Relaxed structures: C7H13Cl2N

Hydrostatic pressure was applied to C7H13Cl2N. The atoms and the lattice relaxed at each pressure.

C7H13Cl2N (P212121), relaxed in r2SCAN+D3(BJ) (our DFT code):
{"group": "P2_12_12_1", "cell": {"a": 7.997, "b": 9.357, "c": 11.288}, "sites": [["C", "4a", 0.034, 0.0917, 0.5605], ["C", "4a", 0.0491, 0.859, 0.4544], ["C", "4a", 0.0853, 0.9346, 0.5712], ["C", "4a", 0.1267, 0.3963, 0.089], ["C", "4a", 0.1348, 0.5562, 0.1184], ["C", "4a", 0.1689, 0.0811, 0.3653], ["C", "4a", 0.1794, 0.9175, 0.3669], ["Cl", "4a", 0.0157, 0.4477, 0.4213], ["Cl", "4a", 0.0219, 0.3557, 0.804], ["H", "4a", 0.0067, 0.2398, 0.4248], ["H", "4a", 0.0625, 0.7437, 0.4643], ["H", "4a", 0.0868, 0.6119, 0.8981], ["H", "4a", 0.1279, 0.1625, 0.5984], ["H", "4a", 0.1322, 0.5756, 0.2135], ["H", "4a", 0.1531, 0.8752, 0.2788], ["H", "4a", 0.1553, 0.1234, 0.2761], ["H", "4a", 0.1568, 0.3348, 0.1681], ["H", "4a", 0.1951, 0.1147, 0.893], ["H", "4a", 0.2177, 0.9262, 0.5926], ["H", "4a", 0.2188, 0.3712, 0.0209], ["H", "4a", 0.2236, 0.87, 0.9084], ["H", "4a", 0.2443, 0.6058, 0.0786], ["N", "4a", 0.0168, 0.1272, 0.4322]]}

C7H13Cl2N (P212121), relaxed in rVV10 (our DFT code):
{"group": "P2_12_12_1", "cell": {"a": 7.986, "b": 9.339, "c": 11.263}, "sites": [["C", "4a", 0.0345, 0.0921, 0.5617], ["C", "4a", 0.0487, 0.8572, 0.4541], ["C", "4a", 0.0848, 0.9332, 0.5721], ["C", "4a", 0.1284, 0.3948, 0.0904], ["C", "4a", 0.1374, 0.5562, 0.1191], ["C", "4a", 0.1698, 0.0812, 0.3636], ["C", "4a", 0.1803, 0.9162, 0.3658], ["Cl", "4a", 0.0147, 0.4531, 0.4212], ["Cl", "4a", 0.0243, 0.3535, 0.8016], ["H", "4a", 0.006, 0.2416, 0.4243], ["H", "4a", 0.0621, 0.7408, 0.4637], ["H", "4a", 0.0865, 0.6136, 0.8959], ["H", "4a", 0.1305, 0.1627, 0.5993], ["H", "4a", 0.1361, 0.5767, 0.2149], ["H", "4a", 0.1538, 0.8734, 0.2769], ["H", "4a", 0.1554, 0.1235, 0.2735], ["H", "4a", 0.1577, 0.3332, 0.1708], ["H", "4a", 0.1931, 0.1163, 0.892], ["H", "4a", 0.218, 0.9241, 0.5943], ["H", "4a", 0.2214, 0.8694, 0.9066], ["H", "4a", 0.2221, 0.3685, 0.0225], ["H", "4a", 0.2476, 0.6056, 0.0777], ["N", "4a", 0.0163, 0.1281, 0.4318]]}

C7H13Cl2N (P212121), relaxed in r2SCAN+D3(BJ)-ATM (our DFT code):
{"group": "P2_12_12_1", "cell": {"a": 8.019, "b": 9.397, "c": 11.358}, "sites": [["C", "4a", 0.0334, 0.0916, 0.5601], ["C", "4a", 0.0496, 0.8597, 0.4549], ["C", "4a", 0.0855, 0.9353, 0.5709], ["C", "4a", 0.1258, 0.3966, 0.0882], ["C", "4a", 0.1337, 0.5556, 0.1182], ["C", "4a", 0.1692, 0.081, 0.3665], ["C", "4a", 0.1792, 0.918, 0.3677], ["Cl", "4a", 0.0157, 0.446, 0.4206], ["Cl", "4a", 0.021, 0.3565, 0.805], ["H", "4a", 0.0068, 0.2389, 0.425], ["H", "4a", 0.0632, 0.7449, 0.4649], ["H", "4a", 0.0876, 0.611, 0.8993], ["H", "4a", 0.1262, 0.1625, 0.5981], ["H", "4a", 0.1303, 0.5743, 0.2128], ["H", "4a", 0.1524, 0.8762, 0.2802], ["H", "4a", 0.1561, 0.3348, 0.1665], ["H", "4a", 0.1568, 0.1235, 0.2779], ["H", "4a", 0.1955, 0.1144, 0.8932], ["H", "4a", 0.2176, 0.3721, 0.0203], ["H", "4a", 0.2177, 0.9275, 0.5922], ["H", "4a", 0.2239, 0.8707, 0.9101], ["H", "4a", 0.2434, 0.6053, 0.0794], ["N", "4a", 0.017, 0.1267, 0.4325]]}

C7H13Cl2N (P212121), relaxed in HSE06+D3(BJ) (our DFT code):
{"group": "P2_12_12_1", "cell": {"a": 8.008, "b": 9.397, "c": 11.373}, "sites": [["C", "4a", 0.0331, 0.0906, 0.5591], ["C", "4a", 0.0492, 0.8597, 0.4543], ["C", "4a", 0.0847, 0.9347, 0.5701], ["C", "4a", 0.1258, 0.3967, 0.0885], ["C", "4a", 0.1337, 0.5553, 0.1176], ["C", "4a", 0.1679, 0.0804, 0.3669], ["C", "4a", 0.1778, 0.918, 0.3674], ["Cl", "4a", 0.0148, 0.445, 0.4211], ["Cl", "4a", 0.0205, 0.3561, 0.8073], ["H", "4a", 0.0064, 0.2376, 0.4252], ["H", "4a", 0.0627, 0.745, 0.4641], ["H", "4a", 0.0876, 0.6102, 0.8998], ["H", "4a", 0.1262, 0.1612, 0.5972], ["H", "4a", 0.1314, 0.5744, 0.212], ["H", "4a", 0.1504, 0.8771, 0.2799], ["H", "4a", 0.156, 0.3355, 0.1669], ["H", "4a", 0.1561, 0.1233, 0.2786], ["H", "4a", 0.1966, 0.1146, 0.892], ["H", "4a", 0.2172, 0.9275, 0.5908], ["H", "4a", 0.218, 0.3717, 0.0212], ["H", "4a", 0.2247, 0.872, 0.9103], ["H", "4a", 0.2436, 0.6044, 0.0785], ["N", "4a", 0.0165, 0.1258, 0.4326]]}

C7H13Cl2N (P212121), relaxed in PBEsol+D3 (SIESTA):
{"group": "P2_12_12_1", "cell": {"a": 7.837, "b": 9.232, "c": 11.114}, "sites": [["C", "4a", 0.0306, 0.093, 0.5621], ["C", "4a", 0.0493, 0.8559, 0.4533], ["C", "4a", 0.0864, 0.933, 0.5732], ["C", "4a", 0.1315, 0.3947, 0.0903], ["C", "4a", 0.138, 0.5575, 0.1216], ["C", "4a", 0.172, 0.0836, 0.365], ["C", "4a", 0.1824, 0.9167, 0.364], ["Cl", "4a", 0.0171, 0.4508, 0.4213], ["Cl", "4a", 0.0206, 0.3519, 0.8], ["H", "4a", 0.0057, 0.249, 0.4243], ["H", "4a", 0.0633, 0.735, 0.4634], ["H", "4a", 0.0982, 0.6115, 0.8955], ["H", "4a", 0.1273, 0.168, 0.6035], ["H", "4a", 0.133, 0.5762, 0.2217], ["H", "4a", 0.153, 0.8751, 0.2708], ["H", "4a", 0.161, 0.1299, 0.2717], ["H", "4a", 0.1657, 0.3299, 0.1726], ["H", "4a", 0.185, 0.1177, 0.89], ["H", "4a", 0.2147, 0.8674, 0.9124], ["H", "4a", 0.2273, 0.9274, 0.5938], ["H", "4a", 0.2281, 0.3705, 0.0181], ["H", "4a", 0.2446, 0.3912, 0.5813], ["N", "4a", 0.0153, 0.13, 0.4316]]}

C7H13Cl2N (P212121), at 0.5 GPa, relaxed in r2SCAN+D3(BJ) (our DFT code):
{"group": "P2_12_12_1", "cell": {"a": 7.879, "b": 9.283, "c": 11.129}, "sites": [["C", "4a", 0.0335, 0.0928, 0.5625], ["C", "4a", 0.0529, 0.8612, 0.4508], ["C", "4a", 0.0866, 0.9345, 0.571], ["C", "4a", 0.125, 0.3989, 0.0943], ["C", "4a", 0.134, 0.5606, 0.1211], ["C", "4a", 0.1739, 0.0881, 0.3658], ["C", "4a", 0.1862, 0.9234, 0.3645], ["Cl", "4a", 0.0197, 0.4536, 0.4219], ["Cl", "4a", 0.0242, 0.3518, 0.805], ["H", "4a", 0.0076, 0.2453, 0.427], ["H", "4a", 0.0673, 0.7448, 0.4588], ["H", "4a", 0.09, 0.6112, 0.8962], ["H", "4a", 0.1276, 0.1636, 0.6031], ["H", "4a", 0.1299, 0.5827, 0.2171], ["H", "4a", 0.1532, 0.3393, 0.1762], ["H", "4a", 0.1613, 0.8829, 0.2743], ["H", "4a", 0.1614, 0.1333, 0.2761], ["H", "4a", 0.1867, 0.1088, 0.8917], ["H", "4a", 0.2181, 0.8634, 0.9114], ["H", "4a", 0.2198, 0.371, 0.0268], ["H", "4a", 0.2207, 0.9261, 0.5935], ["H", "4a", 0.2463, 0.6087, 0.0805], ["N", "4a", 0.0181, 0.1317, 0.433]]}

C7H13Cl2N (P212121), at 0.5 GPa, relaxed in rVV10 (VASP):
{"group": "P2_12_12_1", "cell": {"a": 7.831, "b": 9.255, "c": 11.072}, "sites": [["C", "4a", 0.0325, 0.0933, 0.5636], ["C", "4a", 0.0523, 0.8598, 0.4494], ["C", "4a", 0.086, 0.9333, 0.5713], ["C", "4a", 0.1278, 0.3979, 0.0967], ["C", "4a", 0.1376, 0.5613, 0.123], ["C", "4a", 0.1755, 0.0893, 0.3638], ["C", "4a", 0.1878, 0.923, 0.3623], ["Cl", "4a", 0.0203, 0.4595, 0.4224], ["Cl", "4a", 0.0258, 0.3488, 0.8032], ["H", "4a", 0.0062, 0.2478, 0.4262], ["H", "4a", 0.067, 0.7422, 0.4571], ["H", "4a", 0.0924, 0.6123, 0.8946], ["H", "4a", 0.1281, 0.1644, 0.6046], ["H", "4a", 0.1336, 0.5842, 0.2201], ["H", "4a", 0.1559, 0.3381, 0.18], ["H", "4a", 0.1627, 0.8825, 0.2708], ["H", "4a", 0.163, 0.1353, 0.2732], ["H", "4a", 0.1835, 0.1096, 0.8896], ["H", "4a", 0.2151, 0.862, 0.9101], ["H", "4a", 0.2217, 0.9248, 0.5944], ["H", "4a", 0.2243, 0.3692, 0.029], ["H", "4a", 0.2486, 0.3907, 0.5816], ["N", "4a", 0.017, 0.1334, 0.4322]]}

C7H13Cl2N (P212121), at 0.5 GPa, relaxed in r2SCAN+D3(BJ)-ATM (our DFT code):
{"group": "P2_12_12_1", "cell": {"a": 7.906, "b": 9.315, "c": 11.175}, "sites": [["C", "4a", 0.0336, 0.0925, 0.5623], ["C", "4a", 0.0532, 0.8616, 0.4512], ["C", "4a", 0.0867, 0.9348, 0.5708], ["C", "4a", 0.1241, 0.399, 0.0938], ["C", "4a", 0.1333, 0.5602, 0.1206], ["C", "4a", 0.1737, 0.0878, 0.3663], ["C", "4a", 0.186, 0.9236, 0.3651], ["Cl", "4a", 0.0194, 0.4522, 0.4215], ["Cl", "4a", 0.0235, 0.3521, 0.8058], ["H", "4a", 0.0077, 0.2444, 0.427], ["H", "4a", 0.0677, 0.7457, 0.4592], ["H", "4a", 0.0895, 0.6107, 0.8967], ["H", "4a", 0.1272, 0.1631, 0.6027], ["H", "4a", 0.1291, 0.5821, 0.2162], ["H", "4a", 0.1522, 0.3396, 0.1753], ["H", "4a", 0.1612, 0.8832, 0.2752], ["H", "4a", 0.1613, 0.1327, 0.2769], ["H", "4a", 0.1873, 0.1083, 0.8922], ["H", "4a", 0.2186, 0.3713, 0.0266], ["H", "4a", 0.2187, 0.8638, 0.9117], ["H", "4a", 0.2203, 0.9265, 0.5933], ["H", "4a", 0.2452, 0.6082, 0.0803], ["N", "4a", 0.0182, 0.1312, 0.4332]]}

C7H13Cl2N (P212121), at 0.5 GPa, relaxed in PBEsol+D3 (SIESTA):
{"group": "P2_12_12_1", "cell": {"a": 7.647, "b": 9.237, "c": 10.98}, "sites": [["C", "4a", 0.0277, 0.0926, 0.5612], ["C", "4a", 0.0594, 0.8631, 0.4418], ["C", "4a", 0.09, 0.9337, 0.567], ["C", "4a", 0.1254, 0.4002, 0.1043], ["C", "4a", 0.1369, 0.5644, 0.1287], ["C", "4a", 0.1796, 0.0983, 0.3641], ["C", "4a", 0.1967, 0.9323, 0.3565], ["Cl", "4a", 0.0228, 0.3431, 0.811], ["Cl", "4a", 0.0257, 0.4568, 0.4246], ["H", "4a", 0.0041, 0.2558, 0.4269], ["H", "4a", 0.0782, 0.7422, 0.4474], ["H", "4a", 0.1069, 0.6047, 0.898], ["H", "4a", 0.122, 0.1675, 0.6084], ["H", "4a", 0.1293, 0.5891, 0.229], ["H", "4a", 0.1538, 0.3412, 0.1917], ["H", "4a", 0.1672, 0.0996, 0.8842], ["H", "4a", 0.1701, 0.1504, 0.2718], ["H", "4a", 0.1708, 0.8953, 0.2604], ["H", "4a", 0.2076, 0.8531, 0.9158], ["H", "4a", 0.227, 0.3684, 0.035], ["H", "4a", 0.2337, 0.9294, 0.5905], ["H", "4a", 0.2398, 0.3899, 0.5876], ["N", "4a", 0.0157, 0.1369, 0.4307]]}

C7H13Cl2N (P212121), at 1 GPa, relaxed in r2SCAN+D3(BJ) (our DFT code) (doubtful: two programs disagree under rVV10):
{"group": "P2_12_12_1", "cell": {"a": 7.805, "b": 9.215, "c": 10.999}, "sites": [["C", "4a", 0.0334, 0.0935, 0.5632], ["C", "4a", 0.0535, 0.8614, 0.4488], ["C", "4a", 0.0869, 0.9341, 0.5708], ["C", "4a", 0.1257, 0.3997, 0.0971], ["C", "4a", 0.135, 0.5627, 0.1228], ["C", "4a", 0.1753, 0.0908, 0.3644], ["C", "4a", 0.1886, 0.9252, 0.3624], ["Cl", "4a", 0.021, 0.4572, 0.4232], ["Cl", "4a", 0.0255, 0.3498, 0.8048], ["H", "4a", 0.0072, 0.2483, 0.4271], ["H", "4a", 0.0684, 0.7441, 0.4562], ["H", "4a", 0.0912, 0.6116, 0.8949], ["H", "4a", 0.1283, 0.1645, 0.6047], ["H", "4a", 0.1308, 0.586, 0.2198], ["H", "4a", 0.1537, 0.3407, 0.1806], ["H", "4a", 0.1625, 0.1368, 0.2738], ["H", "4a", 0.1647, 0.8849, 0.2708], ["H", "4a", 0.1831, 0.1068, 0.8903], ["H", "4a", 0.2158, 0.8602, 0.9106], ["H", "4a", 0.2217, 0.3706, 0.0294], ["H", "4a", 0.2222, 0.9255, 0.5939], ["H", "4a", 0.2486, 0.6102, 0.0816], ["N", "4a", 0.018, 0.1339, 0.4325]]}

C7H13Cl2N (P212121), at 1 GPa, relaxed in rVV10 (our DFT code) (doubtful: two programs disagree under rVV10):
{"group": "P2_12_12_1", "cell": {"a": 7.806, "b": 9.225, "c": 11.014}, "sites": [["C", "4a", 0.0328, 0.0934, 0.5637], ["C", "4a", 0.0523, 0.86, 0.448], ["C", "4a", 0.0862, 0.9332, 0.5707], ["C", "4a", 0.1282, 0.3984, 0.0982], ["C", "4a", 0.138, 0.5625, 0.124], ["C", "4a", 0.1758, 0.0905, 0.3628], ["C", "4a", 0.1884, 0.9239, 0.361], ["Cl", "4a", 0.0205, 0.4612, 0.4236], ["Cl", "4a", 0.0265, 0.3482, 0.8032], ["H", "4a", 0.0061, 0.2494, 0.4262], ["H", "4a", 0.0672, 0.7421, 0.4553], ["H", "4a", 0.0926, 0.6119, 0.8941], ["H", "4a", 0.1287, 0.1646, 0.6052], ["H", "4a", 0.1337, 0.5858, 0.2215], ["H", "4a", 0.1564, 0.3391, 0.1822], ["H", "4a", 0.1629, 0.1369, 0.2719], ["H", "4a", 0.1636, 0.8837, 0.2688], ["H", "4a", 0.1825, 0.1085, 0.8887], ["H", "4a", 0.2145, 0.8607, 0.9096], ["H", "4a", 0.2223, 0.9245, 0.594], ["H", "4a", 0.225, 0.3693, 0.0303], ["H", "4a", 0.2478, 0.3898, 0.5822], ["N", "4a", 0.017, 0.1344, 0.4317]]}

C7H13Cl2N (P212121), at 1 GPa, relaxed in r2SCAN+D3(BJ)-ATM (our DFT code):
{"group": "P2_12_12_1", "cell": {"a": 7.821, "b": 9.241, "c": 11.039}, "sites": [["C", "4a", 0.0333, 0.0933, 0.5631], ["C", "4a", 0.054, 0.8619, 0.4489], ["C", "4a", 0.087, 0.9343, 0.5706], ["C", "4a", 0.1249, 0.3997, 0.0969], ["C", "4a", 0.1346, 0.5624, 0.1225], ["C", "4a", 0.1753, 0.0908, 0.365], ["C", "4a", 0.1888, 0.9256, 0.363], ["Cl", "4a", 0.0207, 0.4562, 0.4225], ["Cl", "4a", 0.0252, 0.3499, 0.8055], ["H", "4a", 0.0073, 0.2476, 0.4273], ["H", "4a", 0.069, 0.745, 0.4562], ["H", "4a", 0.0911, 0.6112, 0.8953], ["H", "4a", 0.128, 0.1641, 0.6044], ["H", "4a", 0.1302, 0.5857, 0.2191], ["H", "4a", 0.1526, 0.341, 0.1801], ["H", "4a", 0.1624, 0.1367, 0.2748], ["H", "4a", 0.1649, 0.8854, 0.2717], ["H", "4a", 0.1832, 0.1062, 0.8909], ["H", "4a", 0.2162, 0.8602, 0.9111], ["H", "4a", 0.2207, 0.3706, 0.0294], ["H", "4a", 0.2219, 0.9256, 0.5938], ["H", "4a", 0.2479, 0.6098, 0.0813], ["N", "4a", 0.0181, 0.1335, 0.4328]]}

C7H13Cl2N (P212121), at 1 GPa, relaxed in PBEsol+D3 (SIESTA):
{"group": "P2_12_12_1", "cell": {"a": 7.608, "b": 9.172, "c": 10.818}, "sites": [["C", "4a", 0.0313, 0.0942, 0.5619], ["C", "4a", 0.0611, 0.864, 0.4391], ["C", "4a", 0.0914, 0.9335, 0.5668], ["C", "4a", 0.1246, 0.4018, 0.1074], ["C", "4a", 0.1369, 0.5675, 0.1298], ["C", "4a", 0.1807, 0.1015, 0.3608], ["C", "4a", 0.1993, 0.9347, 0.3535], ["Cl", "4a", 0.025, 0.3421, 0.8111], ["Cl", "4a", 0.0266, 0.4612, 0.4272], ["H", "4a", 0.0054, 0.2594, 0.4271], ["H", "4a", 0.0802, 0.7423, 0.4441], ["H", "4a", 0.1026, 0.6079, 0.8951], ["H", "4a", 0.1285, 0.1683, 0.6089], ["H", "4a", 0.1309, 0.5942, 0.2313], ["H", "4a", 0.1526, 0.3444, 0.1971], ["H", "4a", 0.1639, 0.0965, 0.8824], ["H", "4a", 0.1682, 0.1532, 0.2671], ["H", "4a", 0.1748, 0.8972, 0.2558], ["H", "4a", 0.2054, 0.8484, 0.9118], ["H", "4a", 0.2268, 0.368, 0.0378], ["H", "4a", 0.2354, 0.9276, 0.5913], ["H", "4a", 0.2398, 0.3877, 0.5865], ["N", "4a", 0.0171, 0.1397, 0.4299]]}

C7H13Cl2N (P212121), at 2 GPa, relaxed in r2SCAN+D3(BJ) (our DFT code):
{"group": "P2_12_12_1", "cell": {"a": 7.656, "b": 9.127, "c": 10.802}, "sites": [["C", "4a", 0.0346, 0.0944, 0.5651], ["C", "4a", 0.0592, 0.8642, 0.4433], ["C", "4a", 0.0898, 0.9336, 0.5694], ["C", "4a", 0.1233, 0.4021, 0.104], ["C", "4a", 0.1359, 0.5675, 0.1252], ["C", "4a", 0.1794, 0.0997, 0.3631], ["C", "4a", 0.1971, 0.9331, 0.3583], ["Cl", "4a", 0.025, 0.4637, 0.4245], ["Cl", "4a", 0.0273, 0.3441, 0.8078], ["H", "4a", 0.0065, 0.2544, 0.4294], ["H", "4a", 0.0763, 0.7459, 0.4481], ["H", "4a", 0.0923, 0.611, 0.8917], ["H", "4a", 0.131, 0.1651, 0.6087], ["H", "4a", 0.1317, 0.5951, 0.2231], ["H", "4a", 0.1484, 0.3467, 0.1913], ["H", "4a", 0.165, 0.148, 0.2718], ["H", "4a", 0.1722, 0.0974, 0.8879], ["H", "4a", 0.1754, 0.8943, 0.2642], ["H", "4a", 0.2108, 0.8501, 0.9109], ["H", "4a", 0.222, 0.3682, 0.0373], ["H", "4a", 0.2271, 0.9244, 0.5943], ["H", "4a", 0.2476, 0.388, 0.5818], ["N", "4a", 0.0185, 0.139, 0.4332]]}

C7H13Cl2N (P212121), at 2 GPa, relaxed in rVV10 (our DFT code):
{"group": "P2_12_12_1", "cell": {"a": 7.647, "b": 9.157, "c": 10.851}, "sites": [["C", "4a", 0.0339, 0.0945, 0.5656], ["C", "4a", 0.06, 0.8639, 0.4425], ["C", "4a", 0.0898, 0.9331, 0.5692], ["C", "4a", 0.1241, 0.4012, 0.1054], ["C", "4a", 0.1383, 0.5672, 0.1259], ["C", "4a", 0.1806, 0.1009, 0.3623], ["C", "4a", 0.1989, 0.9337, 0.3575], ["Cl", "4a", 0.0255, 0.4674, 0.4241], ["Cl", "4a", 0.0287, 0.3416, 0.8076], ["H", "4a", 0.0048, 0.2557, 0.4295], ["H", "4a", 0.0779, 0.7451, 0.447], ["H", "4a", 0.094, 0.6112, 0.891], ["H", "4a", 0.1313, 0.1652, 0.6093], ["H", "4a", 0.1347, 0.5955, 0.2239], ["H", "4a", 0.1483, 0.346, 0.1934], ["H", "4a", 0.1658, 0.1497, 0.271], ["H", "4a", 0.1692, 0.0966, 0.8869], ["H", "4a", 0.1771, 0.895, 0.2631], ["H", "4a", 0.2089, 0.8486, 0.9103], ["H", "4a", 0.2241, 0.3661, 0.0393], ["H", "4a", 0.2278, 0.9238, 0.5948], ["H", "4a", 0.2439, 0.389, 0.5819], ["N", "4a", 0.0175, 0.1398, 0.433]]}

C7H13Cl2N (P212121), at 2 GPa, relaxed in r2SCAN+D3(BJ)-ATM (our DFT code):
{"group": "P2_12_12_1", "cell": {"a": 7.676, "b": 9.148, "c": 10.833}, "sites": [["C", "4a", 0.0344, 0.0941, 0.5649], ["C", "4a", 0.0588, 0.8644, 0.4434], ["C", "4a", 0.0895, 0.9336, 0.5692], ["C", "4a", 0.1232, 0.4023, 0.1037], ["C", "4a", 0.1357, 0.5674, 0.1249], ["C", "4a", 0.179, 0.0995, 0.3634], ["C", "4a", 0.1964, 0.9331, 0.3586], ["Cl", "4a", 0.0245, 0.463, 0.4244], ["Cl", "4a", 0.0271, 0.3442, 0.8082], ["H", "4a", 0.0064, 0.2539, 0.4296], ["H", "4a", 0.0759, 0.7464, 0.4481], ["H", "4a", 0.0923, 0.6104, 0.8921], ["H", "4a", 0.1305, 0.1646, 0.6084], ["H", "4a", 0.1316, 0.5948, 0.2225], ["H", "4a", 0.1485, 0.3469, 0.1907], ["H", "4a", 0.1646, 0.1478, 0.2725], ["H", "4a", 0.1733, 0.0974, 0.888], ["H", "4a", 0.1748, 0.8946, 0.2647], ["H", "4a", 0.2115, 0.8506, 0.9111], ["H", "4a", 0.2217, 0.3685, 0.0372], ["H", "4a", 0.2264, 0.9245, 0.5939], ["H", "4a", 0.248, 0.3881, 0.5817], ["N", "4a", 0.0185, 0.1387, 0.4333]]}

C7H13Cl2N (P212121), at 2 GPa, relaxed in HSE06+D3(BJ) (our DFT code):
{"group": "P2_12_12_1", "cell": {"a": 7.661, "b": 9.128, "c": 10.826}, "sites": [["C", "4a", 0.0332, 0.0934, 0.5637], ["C", "4a", 0.0572, 0.8635, 0.4433], ["C", "4a", 0.088, 0.9331, 0.5687], ["C", "4a", 0.1245, 0.4016, 0.1036], ["C", "4a", 0.1361, 0.5664, 0.1251], ["C", "4a", 0.1774, 0.0976, 0.3631], ["C", "4a", 0.1943, 0.9314, 0.3584], ["Cl", "4a", 0.0234, 0.4623, 0.4252], ["Cl", "4a", 0.0267, 0.3447, 0.8092], ["H", "4a", 0.0058, 0.2524, 0.4288], ["H", "4a", 0.0739, 0.7452, 0.4486], ["H", "4a", 0.0936, 0.61, 0.8932], ["H", "4a", 0.1295, 0.1639, 0.6072], ["H", "4a", 0.1325, 0.5932, 0.2229], ["H", "4a", 0.1504, 0.3457, 0.1903], ["H", "4a", 0.1639, 0.1459, 0.272], ["H", "4a", 0.1722, 0.8931, 0.2645], ["H", "4a", 0.1751, 0.0994, 0.8874], ["H", "4a", 0.2124, 0.8529, 0.9106], ["H", "4a", 0.2232, 0.3685, 0.0369], ["H", "4a", 0.2256, 0.9248, 0.5926], ["H", "4a", 0.2472, 0.3889, 0.5822], ["N", "4a", 0.0177, 0.1374, 0.4326]]}

C7H13Cl2N (P212121), at 2 GPa, relaxed in PBEsol+D3 (SIESTA):
{"group": "P2_12_12_1", "cell": {"a": 7.513, "b": 9.06, "c": 10.659}, "sites": [["C", "4a", 0.0341, 0.096, 0.5652], ["C", "4a", 0.0622, 0.8638, 0.4392], ["C", "4a", 0.0922, 0.9328, 0.5691], ["C", "4a", 0.1251, 0.4023, 0.1087], ["C", "4a", 0.1385, 0.5704, 0.1284], ["C", "4a", 0.1826, 0.1045, 0.3606], ["C", "4a", 0.203, 0.9359, 0.3536], ["Cl", "4a", 0.0276, 0.4667, 0.4257], ["Cl", "4a", 0.0277, 0.3405, 0.8083], ["H", "4a", 0.006, 0.2639, 0.4287], ["H", "4a", 0.0812, 0.7405, 0.4435], ["H", "4a", 0.1, 0.6117, 0.8893], ["H", "4a", 0.1343, 0.5996, 0.2309], ["H", "4a", 0.1352, 0.1695, 0.6117], ["H", "4a", 0.1509, 0.3469, 0.2012], ["H", "4a", 0.159, 0.0947, 0.8844], ["H", "4a", 0.168, 0.1563, 0.2655], ["H", "4a", 0.1802, 0.8977, 0.2544], ["H", "4a", 0.2018, 0.844, 0.9113], ["H", "4a", 0.2296, 0.3659, 0.0397], ["H", "4a", 0.2374, 0.3858, 0.5825], ["H", "4a", 0.2377, 0.9254, 0.5944], ["N", "4a", 0.0179, 0.1427, 0.4318]]}
